SnCSi2Te8 (P3m1)

This crystal was built from SnGeSi2O8 (P3m1; itself made from SiO2 by substitution) by replacing Ge by C, then replacing O by Te.

How was it computed?
We optimised the atoms and lattice with plane-wave PBEsol, keeping the symmetry. For comparison we relaxed it with the machine-learned potential SevenNet-l3i5.

Computing times, on virtual CPUs of a shared Intel Xeon (Granite Rapids) server
Method | k-points | One run
PBEsol | 5×5×3 | 3.8 min on 1 CPU
r2SCAN | 5×5×3 | 1.8 min on 1 CPU
SevenNet-l3i5 | n/a | under 1 s on 1 CPU
One run is the wall time to compute the 12-atom cell from scratch, at fixed geometry with those k-points, plus any analysis of its bands, orbitals and charges, which differs between methods.

An atom moved by 1.9 Å as the cell relaxed, so its bonds may not be those that it was built with. The cell's proportions changed by 25% as it relaxed. A machine-learned potential finds that this structure, once disturbed, distorts and gains at least 185 meV per atom. The density of states is a broadened average over interpolated bands, and can be 20% or more from the value at the Fermi level itself. The formation energy's elemental references include diamond-cubic C.

Where are the atoms?
The crystal is trigonal (P3m1). Its primitive cell in POSCAR format:
SnCSi2Te8
1.0
7.084 0 0
-3.542 6.135 0
0 0 14.587
Te Si C Sn
8 2 1 1
Direct
0.3091 0.1545 0.065
0.8282 0.6564 0.4338
0.8282 0.1718 0.4338
0.8455 0.1545 0.065
0 0 0.6987
0.6667 0.3333 0.2319
0.3436 0.1718 0.4338
0.8455 0.6909 0.065
0.6667 0.3333 0.5526
0 0 0.5322
0.6667 0.3333 0.0833
0 0 0.9051

What is known of its stability?
At 0 K, SevenNet-l3i5 finds it unstable, with imaginary vibration at the zone centre (down to 35i cm⁻¹). In PBEsol it is unstable against its elements.

What does the calculation predict?
Property | PBEsol | SevenNet-l3i5
Formation energy (eV/atom) | 0.642 | 0.440
Volume per atom (Å³) | 52.83 | 59.82
Density of states within 0.4 eV of E_F (states/eV per atom) | 0.73 | n/a

It has no band gap in PBEsol, and the states at the Fermi level are mainly Te p.